Relaxed structures: SrSnO3

Shear strain was applied to SrSnO3 between [010] and [100]. The strain is the decrease of the right angle between them, in hundredths of a radian. Only the atoms relaxed in the strained cells.

SrSnO3 (Imma), relaxed in vdW-DF-cx (SIESTA):
{"group": "Imma", "cell": {"a": 5.759, "b": 8.131, "c": 5.848}, "sites": [["O", "4e", 0, 0.25, 0.0853], ["O", "8g", 0.25, 0.0488, 0.75], ["Sn", "4a", 0, 0, 0], ["Sr", "4e", 0, 0.25, 0.5097]]}

SrSnO3 (Imma), +0.75% shear strain between [010] and [100], relaxed in r2SCAN (our DFT code):
{"group": "C2/c", "cell": {"a": 9.84, "b": 5.763, "c": 5.718, "beta": 125.1}, "sites": [["O", "4e", 0, 0.177, 0.25], ["O", "8f", 0.21, 0.4952, 0.2053], ["Sn", "4d", 0.25, 0.25, 0.5], ["Sr", "4e", 0, 0.2572, 0.75]]}

SrSnO3 (Imma), +0.75% shear strain between [010] and [100], relaxed in PBEsol (our DFT code):
{"group": "C2/c", "cell": {"a": 9.829, "b": 5.763, "c": 5.71, "beta": 125.09}, "sites": [["O", "4e", 0, 0.1696, 0.25], ["O", "8f", 0.205, 0.4962, 0.2014], ["Sn", "4d", 0.25, 0.25, 0.5], ["Sr", "4e", 0, 0.2595, 0.75]]}

SrSnO3 (Imma), +0.75% shear strain between [010] and [100], relaxed in vdW-DF-cx (SIESTA):
{"group": "C2/c", "cell": {"a": 9.929, "b": 5.848, "c": 5.759, "beta": 125.02}, "sites": [["O", "4e", 0, 0.1649, 0.25], ["O", "8f", 0.2013, 0.4958, 0.1974], ["Sn", "4d", 0.25, 0.25, 0.5], ["Sr", "4e", 0, 0.2596, 0.75]]}

SrSnO3 (Imma), +1.5% shear strain between [010] and [100], relaxed in r2SCAN (our DFT code):
{"group": "C2/c", "cell": {"a": 9.805, "b": 5.763, "c": 5.718, "beta": 124.81}, "sites": [["O", "4e", 0, 0.1775, 0.25], ["O", "8f", 0.2105, 0.4908, 0.2016], ["Sn", "4d", 0.25, 0.25, 0.5], ["Sr", "4e", 0, 0.2567, 0.75]]}

SrSnO3 (Imma), +1.5% shear strain between [010] and [100], relaxed in PBEsol (our DFT code):
{"group": "C2/c", "cell": {"a": 9.794, "b": 5.763, "c": 5.711, "beta": 124.8}, "sites": [["O", "4e", 0, 0.1699, 0.25], ["O", "8f", 0.2054, 0.4923, 0.198], ["Sn", "4d", 0.25, 0.25, 0.5], ["Sr", "4e", 0, 0.2592, 0.75]]}

SrSnO3 (Imma), +1.5% shear strain between [010] and [100], relaxed in vdW-DF-cx (SIESTA):
{"group": "C2/c", "cell": {"a": 9.894, "b": 5.848, "c": 5.759, "beta": 124.73}, "sites": [["O", "4e", 0, 0.1652, 0.25], ["O", "8f", 0.2017, 0.4921, 0.1942], ["Sn", "4d", 0.25, 0.25, 0.5], ["Sr", "4e", 0, 0.2593, 0.75]]}

SrSnO3 (Imma), +2.25% shear strain between [010] and [100], relaxed in r2SCAN (our DFT code):
{"group": "C2/c", "cell": {"a": 9.77, "b": 5.763, "c": 5.718, "beta": 124.52}, "sites": [["O", "4e", 0, 0.1786, 0.25], ["O", "8f", 0.2115, 0.4857, 0.1977], ["Sn", "4d", 0.25, 0.25, 0.5], ["Sr", "4e", 0, 0.2561, 0.75]]}

SrSnO3 (Imma), +2.25% shear strain between [010] and [100], relaxed in PBEsol (our DFT code):
{"group": "C2/c", "cell": {"a": 9.759, "b": 5.763, "c": 5.711, "beta": 124.51}, "sites": [["O", "4e", 0, 0.1703, 0.25], ["O", "8f", 0.2058, 0.489, 0.1953], ["Sn", "4d", 0.25, 0.25, 0.5], ["Sr", "4e", 0, 0.2589, 0.75]]}

SrSnO3 (Imma), +2.25% shear strain between [010] and [100], relaxed in r2SCAN+D3(BJ) (our DFT code):
{"group": "C2/c", "cell": {"a": 9.738, "b": 5.749, "c": 5.7, "beta": 124.52}, "sites": [["O", "4e", 0, 0.1783, 0.25], ["O", "8f", 0.2114, 0.4854, 0.1973], ["Sn", "4d", 0.25, 0.25, 0.5], ["Sr", "4e", 0, 0.2558, 0.75]]}

SrSnO3 (Imma), +2.25% shear strain between [010] and [100], relaxed in vdW-DF-cx (SIESTA):
{"group": "C2/c", "cell": {"a": 9.859, "b": 5.848, "c": 5.759, "beta": 124.45}, "sites": [["O", "4e", 0, 0.1655, 0.25], ["O", "8f", 0.2023, 0.4886, 0.1914], ["Sn", "4d", 0.25, 0.25, 0.5], ["Sr", "4e", 0, 0.259, 0.75]]}
